Relaxed structures: InGa3N3Sb

Biaxial strain was applied to InGa3N3Sb in the (0001) plane. Positive strain is tensile. Indices refer to the conventional cell of the ordered crystal (P3m1). The atoms and the rest of the lattice relaxed, so that the only stress is the imposed one.

InGa3N3Sb (P3m1), unstable to distortion according to a learned potential, relaxed in rev-vdW-DF2 (VASP):
{"group": "P3m1", "cell": {"a": 3.202, "c": 14.394}, "sites": [["Ga", "1a", 0, 0, 0.3047], ["Ga", "1a", 0, 0, 0.6689], ["Ga", "1c", "2/3", "1/3", 0.4858], ["In", "1c", "2/3", "1/3", 0.1052], ["N", "1a", 0, 0, 0.4421], ["N", "1c", "2/3", "1/3", 0.2615], ["N", "1c", "2/3", "1/3", 0.6231], ["Sb", "1a", 0, 0, 0.8587]]}

InGa3N3Sb (P3m1), -0.5% biaxial strain in the (0001) plane, relaxed in rev-vdW-DF2 (VASP):
{"group": "P3m1", "cell": {"a": 3.186, "c": 14.414}, "sites": [["Ga", "1a", 0, 0, 0.3047], ["Ga", "1a", 0, 0, 0.6693], ["Ga", "1c", "2/3", "1/3", 0.4861], ["In", "1c", "2/3", "1/3", 0.1052], ["N", "1a", 0, 0, 0.4419], ["N", "1c", "2/3", "1/3", 0.2611], ["N", "1c", "2/3", "1/3", 0.623], ["Sb", "1a", 0, 0, 0.8587]]}

InGa3N3Sb (P3m1), -1% biaxial strain in the (0001) plane, relaxed in rev-vdW-DF2 (VASP):
{"group": "P3m1", "cell": {"a": 3.17, "c": 14.441}, "sites": [["Ga", "1a", 0, 0, 0.3048], ["Ga", "1a", 0, 0, 0.6696], ["Ga", "1c", "2/3", "1/3", 0.4863], ["In", "1c", "2/3", "1/3", 0.1054], ["N", "1a", 0, 0, 0.4417], ["N", "1c", "2/3", "1/3", 0.2607], ["N", "1c", "2/3", "1/3", 0.6229], ["Sb", "1a", 0, 0, 0.8585]]}

InGa3N3Sb (P3m1), -1.5% biaxial strain in the (0001) plane, relaxed in rev-vdW-DF2 (VASP):
{"group": "P3m1", "cell": {"a": 3.154, "c": 14.455}, "sites": [["Ga", "1a", 0, 0, 0.3048], ["Ga", "1a", 0, 0, 0.6701], ["Ga", "1c", "2/3", "1/3", 0.4866], ["In", "1c", "2/3", "1/3", 0.1053], ["N", "1a", 0, 0, 0.4414], ["N", "1c", "2/3", "1/3", 0.2602], ["N", "1c", "2/3", "1/3", 0.6229], ["Sb", "1a", 0, 0, 0.8588]]}

InGa3N3Sb (P3m1), -1.5% biaxial strain in the (0001) plane, other dimensions held, relaxed in rev-vdW-DF2 (VASP):
{"group": "P3m1", "cell": {"a": 3.154, "c": 14.395}, "sites": [["Ga", "1a", 0, 0, 0.3043], ["Ga", "1a", 0, 0, 0.6706], ["Ga", "1c", "2/3", "1/3", 0.4865], ["In", "1c", "2/3", "1/3", 0.1042], ["N", "1a", 0, 0, 0.4414], ["N", "1c", "2/3", "1/3", 0.2597], ["N", "1c", "2/3", "1/3", 0.6234], ["Sb", "1a", 0, 0, 0.8599]]}
